Relaxed structures: BaPd2Cu3

One point defect at a time was put into BaPd2Cu3: Cu vacancy; Ba interstitial. The perfect cell has 36 atoms. Its lattice was held, and the atoms relaxed.

BaPd2Cu3 (P6/mmm), relaxed in PBEsol:
{"group": "P6/mmm", "cell": {"a": 5.333, "c": 4.167}, "sites": [["Ba", "1a", 0, 0, 0], ["Cu", "3g", 0, 0.5, 0.5], ["Pd", "2c", "1/3", "2/3", 0]]}

A neutral Cu vacancy in BaPd2Cu3 (P6/mmm), 36-atom cell, relaxed in r2SCAN:
{"group": "C2/m", "cell": {"a": 16.273, "b": 9.395, "c": 9.936, "beta": 123.09}, "sites": [["Ba", "4i", 0.0793, 0, 0.2567], ["Ba", "4i", 0.0864, 0.5, 0.7593], ["Ba", "4i", 0.2395, 0, 0.7386], ["Cu", "2b", 0, 0.5, 0], ["Cu", "4e", 0.25, 0.25, 0], ["Cu", "4f", 0.25, 0.25, 0.5], ["Cu", "4i", 0.1634, 0, 0.9942], ["Cu", "4i", 0.1695, 0.5, 0.5012], ["Cu", "8j", 0.0816, 0.2492, 0.9983], ["Cu", "8j", 0.0828, 0.2692, 0.5003], ["Pd", "8j", 0.0824, 0.1761, 0.7468], ["Pd", "8j", 0.0868, 0.3359, 0.2495], ["Pd", "8j", 0.2457, 0.1639, 0.247]]}

A neutral Cu vacancy in BaPd2Cu3 (P6/mmm), 36-atom cell, relaxed in PBEsol:
{"group": "C2/m", "cell": {"a": 15.998, "b": 9.236, "c": 9.894, "beta": 122.61}, "sites": [["Ba", "4i", 0.0798, 0, 0.2563], ["Ba", "4i", 0.0861, 0.5, 0.7587], ["Ba", "4i", 0.2405, 0, 0.7392], ["Cu", "2b", 0, 0.5, 0], ["Cu", "4e", 0.25, 0.25, 0], ["Cu", "4f", 0.25, 0.25, 0.5], ["Cu", "4i", 0.1638, 0, 0.9951], ["Cu", "4i", 0.1695, 0.5, 0.5008], ["Cu", "8j", 0.0821, 0.2492, 0.9984], ["Cu", "8j", 0.0822, 0.2676, 0.5001], ["Pd", "8j", 0.0825, 0.1739, 0.7468], ["Pd", "8j", 0.0863, 0.3353, 0.2495], ["Pd", "8j", 0.2465, 0.1643, 0.2477]]}

A neutral Ba interstitial in BaPd2Cu3 (P6/mmm), 36-atom cell, relaxed in r2SCAN:
{"group": "R-3m", "cell": {"a": 9.395, "c": 24.975}, "sites": [["Ba", "3a", 0, 0, 0], ["Ba", "6c", 0, 0, 0.1241], ["Ba", "6c", 0, 0, 0.2593], ["Ba", "6c", 0, 0, 0.4183], ["Cu", "9d", 0, 0.5, 0.5], ["Cu", "9e", 0, 0.5, 0], ["Cu", "18h", 0.0153, 0.5077, 0.1645], ["Cu", "18h", 0.0254, 0.5127, 0.3329], ["Pd", "36i", 0.0005, 0.3252, 0.9169]]}

A neutral Ba interstitial in BaPd2Cu3 (P6/mmm), 36-atom cell, relaxed in PBEsol:
{"group": "R-3m", "cell": {"a": 9.236, "c": 25.002}, "sites": [["Ba", "3a", 0, 0, 0], ["Ba", "6c", 0, 0, 0.1228], ["Ba", "6c", 0, 0, 0.2581], ["Ba", "6c", 0, 0, 0.4183], ["Cu", "9d", 0, 0.5, 0.5], ["Cu", "9e", 0, 0.5, 0], ["Cu", "18h", 0.014, 0.507, 0.1646], ["Cu", "18h", 0.0262, 0.5131, 0.333], ["Pd", "36i", 0.0001, 0.3256, 0.9169]]}
